SrAuNiBiSb (P4/nmm)

SrAuNiBiSb was built from SrRhNiSb2 (P4/nmm) by making a 1 + 1 superlattice of Sb and Bi (110) planes (on the ordered crystal's own axes), then replacing Rh by Au.

Method
The geometry is from r2SCAN (VASP, 450 eV cutoff) under symmetry constraints. Single-point runs followed with SG4 (VASP). Values from PBEsol (VASP) and the machine-learned potential PET-OMat-S follow a separate relaxation.

Computing times, on virtual CPUs of a shared Intel Xeon server
Method | k-points | One run
r2SCAN (VASP) | 8×8×3 | not given
PBEsol (VASP) | 8×8×3 | not given
SG4 (VASP) | 8×8×3 | not given
SCAN (VASP) | 8×8×3 | not given
PET-OMat-S | n/a | under 1 s on 1 CPU
PBEsol+DMFT (w2dynamics) | 8×8×4 | 13 min on 8 CPUs
One run is the wall time to compute the 10-atom cell from scratch, at fixed geometry with those k-points, plus any analysis of its bands, orbitals and charges, which differs between methods. DMFT's k-points and times are for primitive cells, which can have fewer atoms, and one run covers its bands and all the iterations of its loop.

The properties listed below are for a state with no moment on Ni. Optical values are for the mean permittivity over polarisations, from direct transitions, broadened by 0.1 eV or more, and lack excitons, local fields and phonons. They have a k-mesh of their own (12×12×4), which can leave them a few per cent off. Free electrons have Gaussian fillings of 0.2 eV here, and an assumed damping of 0.1 eV. In tests on known metals, the reflectance of orange or red light was typically 5 points off, but up to 30 in coloured ones such as copper and gold. In tests on known crystals, the index and extinction at 193 nm were typically 0.1 off, and at times 0.6. SG4 is a GGA for solids, built on the semiclassical atom's expansion to fourth order. The density of states is a broadened average over interpolated bands, and can be 20% or more from the value at the Fermi level itself.

Structure
Tetragonal, P4/nmm (No. 129, origin choice 1), with a = 4.749 Å, c = 10.560 Å
Ni 2c (1/2, 0, 0.3810)
Sr 2c (0, 1/2, 0.2404)
Au 2a (0, 0, 0)
Bi 2b (0, 0, 1/2)
Sb 2c (1/2, 0, 0.1482)

Stability
At 0 K, PET-OMat-S finds a vibration that is very soft or unstable.

Properties
Formation energy (eV/atom): r2SCAN gives −0.524, PBEsol gives −0.503, PET-OMat-S gives −0.469
Volume per atom (Å³): r2SCAN gives 23.82, PBEsol gives 23.17, PET-OMat-S gives 24.29
Reflectance at 589 nm (%): r2SCAN gives 44.8, PBEsol gives 46.1, SG4 gives 45.7
Refractive index at 589 nm: r2SCAN gives 2.43, PBEsol gives 2.61, SG4 gives 2.65
Extinction coefficient at 193 nm: r2SCAN gives 1.96, PBEsol gives 1.96, SG4 gives 1.92
Density of states at E_F (states/eV per atom): r2SCAN gives 0.37, PBEsol gives 0.37, SG4 gives 0.38

It has no band gap in r2SCAN. Dynamical mean-field theory (PBEsol+DMFT in w2dynamics; U = 8.5 eV and J = 0.93 eV on Ni d; a static U of 2 eV on Sb p) describes the paramagnet at 600 K. Such results depend on U and J, and some true Mott insulators stay metals. The paramagnet is a Fermi liquid. It has a mass enhancement of 1.2 and no large unscreened d moment.